Crystal record: OsRu3Sb8 (C2/m)

OsRu3Sb8 was derived from RuP2 (Pnnm) by replacing 25% of the Ru by Os in an ordered pattern, then replacing P by Sb.

PBEsol: plane-wave DFT (our DFT code), gave the structure
HSEsol: hybrid DFT (VASP), at the PBEsol geometry
PET-OMat-S: machine-learned potential, relaxed for itself

Computing times, on virtual CPUs of a shared Intel Xeon (Granite Rapids) server
Method | k-points | One run
PBEsol (our DFT code) | 5×5×4 | 3.6 min on 1 CPU
HSEsol (VASP) | 3×3×2 | not given
PET-OMat-S | n/a | under 1 s on 1 CPU
One run is the wall time to compute the 12-atom cell from scratch, at fixed geometry with those k-points, plus any analysis of its bands, orbitals and charges, which differs between methods.

Spin-orbit coupling is left out of the properties listed below, though the crystal holds Os.

Band gap (eV): PBEsol gives 0.04, HSEsol gives 0.62
Formation energy (eV/atom): PBEsol gives −0.197, PET-OMat-S gives −0.166
Volume per atom (Å³): PBEsol gives 21.08, PET-OMat-S gives 21.89
Bulk modulus (GPa): PBEsol gives 134, PET-OMat-S gives 118
Shear modulus (GPa): PBEsol gives 87, PET-OMat-S gives 71
Debye temperature from elasticity (K): PBEsol gives 359, PET-OMat-S gives 327
Highest TO phonon at Γ (cm⁻¹): PBEsol gives 245, PET-OMat-S gives 231

GLLB-SC in the program GPAW has no result, as it needs a gap in the underlying bands, and they have none.

At 0 K, PBEsol finds no imaginary vibration at the zone centre.

The crystal is monoclinic, C2/m (No. 12), with a = 11.910 Å, b = 6.367 Å, c = 6.672 Å, β = 90.0°. Its sites are Sb 4i (0.0910, 0, 0.858), 4i (0.4089, 0, 0.143), 8j (0.1593, 0.251, 0.357); Os 2c (0, 0, 1/2); Ru 2d (0, 1/2, 1/2), 4e (1/4, 1/4, 0).